Relaxed structures: InGa2N3

Films of InGa2N3 were cut with (100) or (110) faces. Each has the bulk's composition, and bare surfaces. Indices refer to the conventional cell of the ordered crystal (Cmc21). The in-plane lattice was held at the bulk's, and all atoms relaxed.

The (110) surface of InGa2N3 (Cmc21), 9.9 Å film, relaxed in PBEsol (VASP):
24
Lattice="5.3349 0 0 0 5.7174 0 0 0 21.2509" pbc="T T F"
N 1.879 1.752 6.487
In 2.701 3.657 6.643
N 4.764 3.772 6.574
Ga 0.084 2.039 6.772
N 4.552 0.872 8.012
Ga 2.6 0.925 8.065
Ga 5.279 4.792 8.125
N 1.896 4.845 8.256
N 2.091 1.982 9.664
In 5.257 1.937 9.791
Ga 2.611 3.86 9.808
N 4.569 3.981 9.795
Ga 5.279 4.727 11.443
In 2.589 0.933 11.46
N 1.901 4.606 11.456
N 4.759 0.888 11.587
N 4.563 3.742 12.995
Ga 2.611 3.795 13.126
Ga 5.268 1.945 13.185
N 1.885 1.998 13.239
Ga 2.752 0.831 14.479
In 0.033 4.93 14.608
N 2.097 4.816 14.677
N 4.547 1.118 14.764
